Relaxed structures: Ni3C

In Ni3C, one C atom in 8 was replaced by N or Si. All runs used one cell of 32 atoms, in which the atoms and the lattice relaxed.

Ni3C (R-3c), relaxed in r2SCAN+rVV10:
{"group": "R-3c", "cell": {"a": 4.537, "c": 12.772}, "sites": [["C", "6b", 0, 0, 0], ["Ni", "18e", 0, 0.3261, 0.25]]}

Ni3C (R-3c), relaxed in HSEsol:
{"group": "R-3c", "cell": {"a": 4.516, "c": 12.57}, "sites": [["C", "6b", 0, 0, 0], ["Ni", "18e", 0, 0.3285, 0.25]]}

N substituting for C in Ni3C (R-3c), 1 in 8, relaxed in r2SCAN:
{"group": "R-3", "cell": {"a": 9.11, "c": 12.81}, "sites": [["C", "3a", 0, 0, 0], ["C", "9d", 0, 0.5, 0.5], ["C", "9e", 0, 0.5, 0], ["N", "3b", 0, 0, 0.5], ["Ni", "18f", 0.0005, 0.1688, 0.5826], ["Ni", "18f", 0.0007, 0.8369, 0.7496], ["Ni", "18f", 0.0008, 0.3366, 0.7492], ["Ni", "18f", 0.003, 0.8336, 0.0835]]}

N substituting for C in Ni3C (R-3c), 1 in 8, relaxed in PBEsol:
{"group": "R-3", "cell": {"a": 9.068, "c": 12.794}, "sites": [["C", "3a", 0, 0, 0], ["C", "9d", 0, 0.5, 0.5], ["C", "9e", 0, 0.5, 0], ["N", "3b", 0, 0, 0.5], ["Ni", "18f", 0.0004, 0.8369, 0.7498], ["Ni", "18f", 0.0009, 0.1688, 0.5826], ["Ni", "18f", 0.001, 0.3369, 0.7491], ["Ni", "18f", 0.0033, 0.8335, 0.0835]]}

N substituting for C in Ni3C (R-3c), 1 in 8, relaxed in r2SCAN+rVV10:
{"group": "R-3", "cell": {"a": 9.081, "c": 12.766}, "sites": [["C", "3a", 0, 0, 0], ["C", "9d", 0, 0.5, 0.5], ["C", "9e", 0, 0.5, 0], ["N", "3b", 0, 0, 0.5], ["Ni", "18f", 0.0006, 0.8375, 0.7497], ["Ni", "18f", 0.0009, 0.3372, 0.7492], ["Ni", "18f", 0.0013, 0.1694, 0.5826], ["Ni", "18f", 0.0037, 0.8335, 0.0836]]}

N substituting for C in Ni3C (R-3c), 1 in 8, relaxed in HSE06:
{"group": "R-3", "cell": {"a": 9.128, "c": 12.702}, "sites": [["C", "3a", 0, 0, 0], ["C", "9d", 0, 0.5, 0.5], ["C", "9e", 0, 0.5, 0], ["N", "3b", 0, 0, 0.5], ["Ni", "18f", 0.0007, 0.3325, 0.0824], ["Ni", "18f", 0.001, 0.8352, 0.7495], ["Ni", "18f", 0.0014, 0.8337, 0.0836], ["Ni", "18f", 0.0015, 0.8333, 0.4177]]}

N substituting for C in Ni3C (R-3c), 1 in 8, relaxed in HSEsol:
{"group": "R-3", "cell": {"a": 9.036, "c": 12.578}, "sites": [["C", "3a", 0, 0, 0], ["C", "9d", 0, 0.5, 0.5], ["C", "9e", 0, 0.5, 0], ["N", "3b", 0, 0, 0.5], ["Ni", "18f", 0.0005, 0.8324, 0.4178], ["Ni", "18f", 0.0009, 0.336, 0.7491], ["Ni", "18f", 0.001, 0.8363, 0.7495], ["Ni", "18f", 0.0024, 0.8337, 0.0836]]}

Si substituting for C in Ni3C (R-3c), 1 in 8, relaxed in r2SCAN:
{"group": "R-3", "cell": {"a": 9.203, "c": 12.988}, "sites": [["C", "3a", 0, 0, 0], ["C", "9d", 0, 0.5, 0.5], ["C", "9e", 0, 0.5, 0], ["Ni", "18f", 0.0023, 0.3251, 0.4245], ["Ni", "18f", 0.0034, 0.1656, 0.9163], ["Ni", "18f", 0.0051, 0.8391, 0.7474], ["Ni", "18f", 0.0142, 0.1975, 0.5935], ["Si", "3b", 0, 0, 0.5]]}

Si substituting for C in Ni3C (R-3c), 1 in 8, relaxed in PBEsol:
{"group": "R-3", "cell": {"a": 9.169, "c": 12.952}, "sites": [["C", "3a", 0, 0, 0], ["C", "9d", 0, 0.5, 0.5], ["C", "9e", 0, 0.5, 0], ["Ni", "18f", 0.0018, 0.3251, 0.4242], ["Ni", "18f", 0.0031, 0.1654, 0.9163], ["Ni", "18f", 0.0045, 0.839, 0.7476], ["Ni", "18f", 0.0146, 0.198, 0.5935], ["Si", "3b", 0, 0, 0.5]]}

Si substituting for C in Ni3C (R-3c), 1 in 8, relaxed in r2SCAN+rVV10:
{"group": "R-3", "cell": {"a": 9.181, "c": 12.923}, "sites": [["C", "3a", 0, 0, 0], ["C", "9d", 0, 0.5, 0.5], ["C", "9e", 0, 0.5, 0], ["Ni", "18f", 0.0011, 0.3247, 0.424], ["Ni", "18f", 0.0025, 0.1653, 0.9162], ["Ni", "18f", 0.0049, 0.8397, 0.7474], ["Ni", "18f", 0.0144, 0.1981, 0.593], ["Si", "3b", 0, 0, 0.5]]}

Si substituting for C in Ni3C (R-3c), 1 in 8, relaxed in HSE06:
{"group": "R-3", "cell": {"a": 9.215, "c": 12.888}, "sites": [["C", "3a", 0, 0, 0], ["C", "9d", 0, 0.5, 0.5], ["C", "9e", 0, 0.5, 0], ["Ni", "18f", 0.0044, 0.3266, 0.4247], ["Ni", "18f", 0.0055, 0.8376, 0.7476], ["Ni", "18f", 0.0058, 0.1664, 0.917], ["Ni", "18f", 0.0132, 0.1958, 0.5936], ["Si", "3b", 0, 0, 0.5]]}

Si substituting for C in Ni3C (R-3c), 1 in 8, relaxed in HSEsol:
{"group": "R-3", "cell": {"a": 9.131, "c": 12.738}, "sites": [["C", "3a", 0, 0, 0], ["C", "9d", 0, 0.5, 0.5], ["C", "9e", 0, 0.5, 0], ["Ni", "18f", 0.003, 0.3259, 0.4243], ["Ni", "18f", 0.0045, 0.1659, 0.9168], ["Ni", "18f", 0.0055, 0.8386, 0.7474], ["Ni", "18f", 0.0138, 0.197, 0.5931], ["Si", "3b", 0, 0, 0.5]]}
